Relaxed structures: CaSi

Films of CaSi with (100) faces were cut to different thicknesses. Each has the bulk's composition, and bare surfaces. The in-plane lattice was held at the bulk's, and all atoms relaxed.

The (100) surface of CaSi (Cmcm), 4.5 Å film, relaxed in PBEsol (VASP):
8
Lattice="10.6566 0 0 0 3.8638 0 0 0 15.2397" pbc="T T F"
Ca 7.115 0.966 6.213
Ca 3.541 2.898 6.213
Si 9.982 0.966 7.115
Si 0.675 2.898 7.115
Si 4.654 0.966 8.124
Si 6.003 2.898 8.124
Ca 1.787 0.966 9.027
Ca 8.87 2.898 9.027

The (100) surface of CaSi (Cmcm), 6.7 Å film, relaxed in PBEsol (VASP):
12
Lattice="10.6566 0 0 0 3.8638 0 0 0 17.4794" pbc="T T F"
Ca 6.932 0.966 6.558
Si 9.974 0.966 6.568
Si 0.682 2.898 6.568
Ca 3.724 2.898 6.558
Ca 1.518 0.966 8.74
Si 4.576 0.966 8.74
Si 6.081 2.898 8.74
Ca 9.139 2.898 8.74
Ca 6.932 0.966 10.921
Si 9.974 0.966 10.911
Si 0.682 2.898 10.911
Ca 3.724 2.898 10.921

The (100) surface of CaSi (Cmcm), 9.0 Å film, relaxed in PBEsol (VASP):
16
Lattice="10.6566 0 0 0 3.8638 0 0 0 19.719" pbc="T T F"
Ca 6.946 0.966 6.43
Ca 3.711 2.898 6.43
Si 9.982 0.966 6.673
Si 0.675 2.898 6.673
Si 4.586 0.966 8.591
Si 6.071 2.898 8.591
Ca 1.501 0.966 8.87
Ca 9.156 2.898 8.87
Ca 6.829 0.966 10.849
Ca 3.828 2.898 10.849
Si 9.914 0.966 11.128
Si 0.742 2.898 11.128
Si 4.653 0.966 13.046
Si 6.003 2.898 13.046
Ca 1.618 0.966 13.289
Ca 9.039 2.898 13.289

The (100) surface of CaSi (Cmcm), 11.2 Å film, relaxed in PBEsol (VASP):
20
Lattice="10.6566 0 0 0 3.8638 0 0 0 21.9587" pbc="T T F"
Ca 6.916 0.966 6.468
Ca 3.741 2.898 6.468
Si 9.983 0.966 6.605
Si 0.674 2.898 6.605
Si 4.585 0.966 8.659
Si 6.071 2.898 8.659
Ca 1.518 0.966 8.777
Ca 9.139 2.898 8.777
Ca 6.795 0.966 10.979
Si 9.918 0.966 10.979
Si 0.739 2.898 10.979
Ca 3.862 2.898 10.979
Ca 1.518 0.966 13.182
Ca 9.139 2.898 13.182
Si 4.585 0.966 13.3
Si 6.071 2.898 13.3
Si 9.983 0.966 15.354
Si 0.674 2.898 15.354
Ca 6.916 0.966 15.49
Ca 3.741 2.898 15.49
